Relaxed structures: MgSc2Ni

In MgSc2Ni, every Ni atom was replaced by Cu, Ir or Au. Each began in the structure of MgSc2Ni, and the atoms and the lattice relaxed within its symmetry.

MgSc2Ni (P4/mmm), relaxed in LDA (VASP):
{"group": "P4/mmm", "cell": {"a": 3.159, "c": 7.348}, "sites": [["Mg", "1c", 0.5, 0.5, 0], ["Ni", "1d", 0.5, 0.5, 0.5], ["Sc", "2g", 0, 0, 0.3018]]}

MgSc2Ni (P4/mmm), relaxed in r2SCAN (our DFT code):
{"group": "P4/mmm", "cell": {"a": 3.221, "c": 7.517}, "sites": [["Mg", "1c", 0.5, 0.5, 0], ["Ni", "1d", 0.5, 0.5, 0.5], ["Sc", "2g", 0, 0, 0.3015]]}

MgSc2Ni (P4/mmm), relaxed in SCAN+rVV10 (VASP):
{"group": "P4/mmm", "cell": {"a": 3.207, "c": 7.48}, "sites": [["Mg", "1c", 0.5, 0.5, 0], ["Ni", "1d", 0.5, 0.5, 0.5], ["Sc", "2g", 0, 0, 0.3016]]}

MgSc2Ni (P4/mmm), relaxed in HSE03+SOC (our DFT code):
{"group": "P4/mmm", "cell": {"a": 3.169, "c": 7.891}, "sites": [["Mg", "1c", 0.5, 0.5, 0], ["Ni", "1d", 0.5, 0.5, 0.5], ["Sc", "2g", 0, 0, 0.3056]]}

MgSc2Cu (P4/mmm), relaxed in LDA (VASP):
{"group": "P4/mmm", "cell": {"a": 3.189, "c": 7.513}, "sites": [["Cu", "1d", 0.5, 0.5, 0.5], ["Mg", "1c", 0.5, 0.5, 0], ["Sc", "2g", 0, 0, 0.296]]}

MgSc2Cu (P4/mmm), relaxed in r2SCAN (our DFT code):
{"group": "P4/mmm", "cell": {"a": 3.255, "c": 7.681}, "sites": [["Cu", "1d", 0.5, 0.5, 0.5], ["Mg", "1c", 0.5, 0.5, 0], ["Sc", "2g", 0, 0, 0.2962]]}

MgSc2Cu (P4/mmm), relaxed in SCAN+rVV10 (VASP):
{"group": "P4/mmm", "cell": {"a": 3.239, "c": 7.647}, "sites": [["Cu", "1d", 0.5, 0.5, 0.5], ["Mg", "1c", 0.5, 0.5, 0], ["Sc", "2g", 0, 0, 0.2972]]}

MgSc2Cu (P4/mmm), relaxed in HSE06 (our DFT code):
{"group": "P4/mmm", "cell": {"a": 3.29, "c": 7.594}, "sites": [["Cu", "1d", 0.5, 0.5, 0.5], ["Mg", "1c", 0.5, 0.5, 0], ["Sc", "2g", 0, 0, 0.2936]]}

MgSc2Cu (P4/mmm), relaxed in HSE03+SOC (our DFT code):
{"group": "P4/mmm", "cell": {"a": 3.29, "c": 7.606}, "sites": [["Cu", "1d", 0.5, 0.5, 0.5], ["Mg", "1c", 0.5, 0.5, 0], ["Sc", "2g", 0, 0, 0.2934]]}

MgSc2Ir (P4/mmm), relaxed in LDA (VASP):
{"group": "P4/mmm", "cell": {"a": 3.077, "c": 8.181}, "sites": [["Ir", "1d", 0.5, 0.5, 0.5], ["Mg", "1c", 0.5, 0.5, 0], ["Sc", "2g", 0, 0, 0.2988]]}

MgSc2Ir (P4/mmm), relaxed in SCAN+rVV10 (VASP):
{"group": "P4/mmm", "cell": {"a": 3.109, "c": 8.293}, "sites": [["Ir", "1d", 0.5, 0.5, 0.5], ["Mg", "1c", 0.5, 0.5, 0], ["Sc", "2g", 0, 0, 0.3006]]}

MgSc2Ir (P4/mmm), relaxed in HSE06 (our DFT code):
{"group": "P4/mmm", "cell": {"a": 3.09, "c": 8.671}, "sites": [["Ir", "1d", 0.5, 0.5, 0.5], ["Mg", "1c", 0.5, 0.5, 0], ["Sc", "2g", 0, 0, 0.3056]]}

MgSc2Ir (P4/mmm), relaxed in HSE03+SOC (our DFT code):
{"group": "P4/mmm", "cell": {"a": 3.093, "c": 8.655}, "sites": [["Ir", "1d", 0.5, 0.5, 0.5], ["Mg", "1c", 0.5, 0.5, 0], ["Sc", "2g", 0, 0, 0.3051]]}

MgSc2Au (P4/mmm), relaxed in LDA (VASP):
{"group": "P4/mmm", "cell": {"a": 3.437, "c": 6.647}, "sites": [["Au", "1d", 0.5, 0.5, 0.5], ["Mg", "1c", 0.5, 0.5, 0], ["Sc", "2g", 0, 0, 0.2645]]}

MgSc2Au (P4/mmm), relaxed in r2SCAN (our DFT code):
{"group": "P4/mmm", "cell": {"a": 3.499, "c": 6.833}, "sites": [["Au", "1d", 0.5, 0.5, 0.5], ["Mg", "1c", 0.5, 0.5, 0], ["Sc", "2g", 0, 0, 0.2672]]}

MgSc2Au (P4/mmm), relaxed in SCAN+rVV10 (VASP):
{"group": "P4/mmm", "cell": {"a": 3.48, "c": 6.765}, "sites": [["Au", "1d", 0.5, 0.5, 0.5], ["Mg", "1c", 0.5, 0.5, 0], ["Sc", "2g", 0, 0, 0.269]]}

MgSc2Au (P4/mmm), relaxed in HSE06 (our DFT code):
{"group": "P4/mmm", "cell": {"a": 3.508, "c": 6.877}, "sites": [["Au", "1d", 0.5, 0.5, 0.5], ["Mg", "1c", 0.5, 0.5, 0], ["Sc", "2g", 0, 0, 0.2709]]}

MgSc2Au (P4/mmm), relaxed in HSE03+SOC (our DFT code):
{"group": "P4/mmm", "cell": {"a": 3.505, "c": 6.867}, "sites": [["Au", "1d", 0.5, 0.5, 0.5], ["Mg", "1c", 0.5, 0.5, 0], ["Sc", "2g", 0, 0, 0.271]]}

MgSc2Ir (P4/mmm), held on the lattice of MgSc2Ni, relaxed in PBEsol (our DFT code):
{"group": "P4/mmm", "cell": {"a": 3.195, "c": 7.458}, "sites": [["Ir", "1d", 0.5, 0.5, 0.5], ["Mg", "1c", 0.5, 0.5, 0], ["Sc", "2g", 0, 0, 0.2887]]}

MgSc2Ir (P4/mmm), held on the lattice of MgSc2Ni, relaxed in LDA (VASP):
{"group": "P4/mmm", "cell": {"a": 3.158, "c": 7.347}, "sites": [["Ir", "1d", 0.5, 0.5, 0.5], ["Mg", "1c", 0.5, 0.5, 0], ["Sc", "2g", 0, 0, 0.2862]]}

MgSc2Ir (P4/mmm), held on the lattice of MgSc2Ni, relaxed in r2SCAN (our DFT code):
{"group": "P4/mmm", "cell": {"a": 3.221, "c": 7.518}, "sites": [["Ir", "1d", 0.5, 0.5, 0.5], ["Mg", "1c", 0.5, 0.5, 0], ["Sc", "2g", 0, 0, 0.2887]]}

MgSc2Ir (P4/mmm), held on the lattice of MgSc2Ni, relaxed in SCAN+rVV10 (VASP):
{"group": "P4/mmm", "cell": {"a": 3.206, "c": 7.478}, "sites": [["Ir", "1d", 0.5, 0.5, 0.5], ["Mg", "1c", 0.5, 0.5, 0], ["Sc", "2g", 0, 0, 0.2905]]}

MgSc2Ir (P4/mmm), held on the lattice of MgSc2Ni, relaxed in HSE06 (our DFT code):
{"group": "P4/mmm", "cell": {"a": 3.166, "c": 7.896}, "sites": [["Ir", "1d", 0.5, 0.5, 0.5], ["Mg", "1c", 0.5, 0.5, 0], ["Sc", "2g", 0, 0, 0.2943]]}

MgSc2Ir (P4/mmm), held on the lattice of MgSc2Ni, relaxed in HSE03+SOC (our DFT code):
{"group": "P4/mmm", "cell": {"a": 3.17, "c": 7.892}, "sites": [["Ir", "1d", 0.5, 0.5, 0.5], ["Mg", "1c", 0.5, 0.5, 0], ["Sc", "2g", 0, 0, 0.2941]]}
